Relaxed structures: In2Ga4P5As

In In2Ga4P5As, one P atom in 10 (next to 4 Ga) was replaced by N, S or Ge. All runs used one cell of 24 atoms, in which the atoms and the lattice relaxed.

In2Ga4P5As (R3), relaxed in r2SCAN (VASP):
{"group": "R3", "cell": {"a": 6.885, "c": 19.64}, "sites": [["As", "3a", 0, 0, 0.6327], ["Ga", "3a", 0, 0, 0.1677], ["Ga", "9b", 0.0023, 0.6548, 0.6674], ["In", "3a", 0, 0, 0.5003], ["In", "3a", 0, 0, 0.8299], ["P", "3a", 0, 0, 0.2912], ["P", "3a", 0, 0, 0.9597], ["P", "9b", 0.0038, 0.6879, 0.1214]]}

In2Ga4P5As (R3), relaxed in PBEsol (VASP):
{"group": "R3", "cell": {"a": 6.864, "c": 19.568}, "sites": [["As", "3a", 0, 0, 0.6331], ["Ga", "3a", 0, 0, 0.168], ["Ga", "9b", 0.0023, 0.654, 0.6673], ["In", "3a", 0, 0, 0.5005], ["In", "3a", 0, 0, 0.8296], ["P", "3a", 0, 0, 0.2913], ["P", "3a", 0, 0, 0.9594], ["P", "9b", 0.004, 0.6882, 0.1214]]}

N substituting for P (next to 4 Ga) in In2Ga4P5As (R3), 1 in 10, relaxed in r2SCAN (VASP):
24
Lattice="-3.394 -5.8785 0 3.394 -5.8785 0 -3.394 -1.9595 12.874" pbc="T T T"
Ga 1.058 -5.569 0.102
Ga -1.958 -4.01 0.102
Ga 0.9 -2.178 0.102
As 0 -7.838 0.637
P -3.394 -5.879 0.788
N 0 -3.919 0.812
Ga 0 -3.919 2.883
In 0 -7.838 3.205
In -3.394 -5.879 3.305
P -2.336 -8.022 4.017
P 1.009 -5.723 4.017
P -2.067 -3.891 4.017
Ga -2.231 -7.972 6.386
Ga 0.999 -5.839 6.386
Ga -2.162 -3.825 6.386
As -3.394 -5.879 6.965
P -3.394 -9.798 7.297
P 0 -7.838 7.261
In -3.394 -5.879 9.526
Ga 0 -7.838 9.721
In -3.394 -9.798 9.859
P -2.236 -11.892 10.608
P -2.159 -7.747 10.608
P -2.393 -3.874 10.608

N substituting for P (next to 4 Ga) in In2Ga4P5As (R3), 1 in 10, relaxed in PBEsol (VASP):
24
Lattice="-3.3839 -5.861 0 3.3839 -5.861 0 -3.3839 -1.9537 12.8295" pbc="T T T"
Ga 1.055 -5.543 0.109
Ga -1.944 -4.003 0.109
Ga 0.889 -2.176 0.109
As 0 -7.815 0.617
P -3.384 -5.861 0.788
N 0 -3.907 0.809
Ga 0 -3.907 2.856
In 0 -7.815 3.185
In -3.384 -5.861 3.302
P -2.331 -8.005 4.002
P 1.001 -5.701 4.002
P -2.054 -3.877 4.002
Ga -2.222 -7.958 6.365
Ga 0.987 -5.819 6.365
Ga -2.149 -3.806 6.365
As -3.384 -5.861 6.919
P 0 -7.815 7.237
P -3.384 -9.768 7.291
In -3.384 -5.861 9.476
Ga 0 -7.815 9.684
In -3.384 -9.768 9.847
P -2.224 -11.861 10.574
P -2.152 -7.718 10.574
P -2.392 -3.866 10.574

S substituting for P (next to 4 Ga) in In2Ga4P5As (R3), 1 in 10, relaxed in r2SCAN (VASP):
24
Lattice="-3.4588 -5.9907 0 3.4588 -5.9907 0 -3.4588 -1.9969 13.1102" pbc="T T T"
As 0 -7.988 0.685
P -3.459 -5.991 0.806
S 0 -3.994 0.824
In 0 -7.988 3.284
In -3.459 -5.991 3.356
Ga 0 -3.994 3.354
P -2.349 -8.106 4.174
P 1.072 -5.894 4.174
P -2.182 -3.972 4.174
Ga -2.27 -8.067 6.559
Ga 1.066 -5.982 6.559
Ga -2.255 -3.923 6.559
As -3.459 -5.991 7.226
P -3.459 -9.985 7.328
P 0 -7.988 7.379
Ga 0 -7.988 9.796
In -3.459 -5.991 9.83
In -3.459 -9.985 9.873
P -2.359 -12.108 10.706
P -2.169 -7.971 10.706
P -2.389 -3.884 10.706
Ga -2.356 -12.068 13.059
Ga -2.206 -7.988 13.059
Ga -2.356 -3.908 13.059

S substituting for P (next to 4 Ga) in In2Ga4P5As (R3), 1 in 10, relaxed in PBEsol (VASP):
24
Lattice="-3.4488 -5.9735 0 3.4488 -5.9735 0 -3.4488 -1.9912 13.0516" pbc="T T T"
As 0 -7.965 0.678
P -3.449 -5.974 0.813
S 0 -3.982 0.818
In 0 -7.965 3.271
Ga 0 -3.982 3.323
In -3.449 -5.974 3.355
P -2.342 -8.085 4.154
P 1.067 -5.876 4.154
P -2.174 -3.959 4.154
Ga -2.262 -8.05 6.533
Ga 1.058 -5.963 6.533
Ga -2.244 -3.908 6.533
As -3.449 -5.974 7.182
P -3.449 -9.956 7.303
P 0 -7.965 7.339
Ga 0 -7.965 9.743
In -3.449 -9.956 9.84
In -3.449 -5.974 9.78
P -2.351 -12.076 10.656
P -2.162 -7.945 10.656
P -2.385 -3.873 10.656
Ga -2.199 -7.957 13.004
Ga -5.791 -6.064 13.004
Ga -2.356 -3.9 13.004

Ge substituting for P (next to 4 Ga) in In2Ga4P5As (R3), 1 in 10, relaxed in r2SCAN (VASP):
24
Lattice="-3.4478 -5.9717 0 3.4478 -5.9717 0 -3.4478 -1.9906 13.2201" pbc="T T T"
As 0 -7.962 0.681
P -3.448 -5.972 0.796
Ge 0 -3.981 0.87
In 0 -7.962 3.301
Ga 0 -3.981 3.325
In -3.448 -5.972 3.366
P -2.342 -8.079 4.236
P 1.07 -5.876 4.236
P -2.176 -3.96 4.236
Ga -2.263 -8.03 6.6
Ga 1.073 -5.969 6.6
Ga -2.258 -3.917 6.6
As -3.448 -5.972 7.33
P -3.448 -9.953 7.383
P 0 -7.962 7.444
In -3.448 -9.953 9.928
Ga 0 -7.962 9.855
In -3.448 -5.972 9.94
P -2.373 -12.069 10.802
P -2.152 -7.964 10.802
P -2.37 -3.853 10.802
Ga -2.225 -7.911 13.167
Ga -5.738 -6.061 13.167
Ga -2.38 -3.943 13.167

Ge substituting for P (next to 4 Ga) in In2Ga4P5As (R3), 1 in 10, relaxed in PBEsol (VASP):
24
Lattice="-3.4337 -5.9473 0 3.4337 -5.9473 0 -3.4337 -1.9824 13.1688" pbc="T T T"
As 0 -7.93 0.675
P -3.434 -5.947 0.799
Ge 0 -3.965 0.864
In 0 -7.93 3.284
Ga 0 -3.965 3.308
In -3.434 -5.947 3.355
P -2.332 -8.047 4.219
P 1.065 -5.852 4.219
P -2.166 -3.943 4.219
Ga -2.252 -7.998 6.576
Ga 1.067 -5.945 6.576
Ga -2.248 -3.899 6.576
As -3.434 -5.947 7.302
P -3.434 -9.912 7.357
P 0 -7.93 7.411
Ga 0 -7.93 9.807
In -3.434 -9.912 9.891
In -3.434 -5.947 9.905
P -2.365 -12.021 10.76
P -2.141 -7.932 10.76
P -2.361 -3.835 10.76
Ga -2.213 -7.878 13.119
Ga -5.716 -6.039 13.119
Ga -2.371 -3.925 13.119
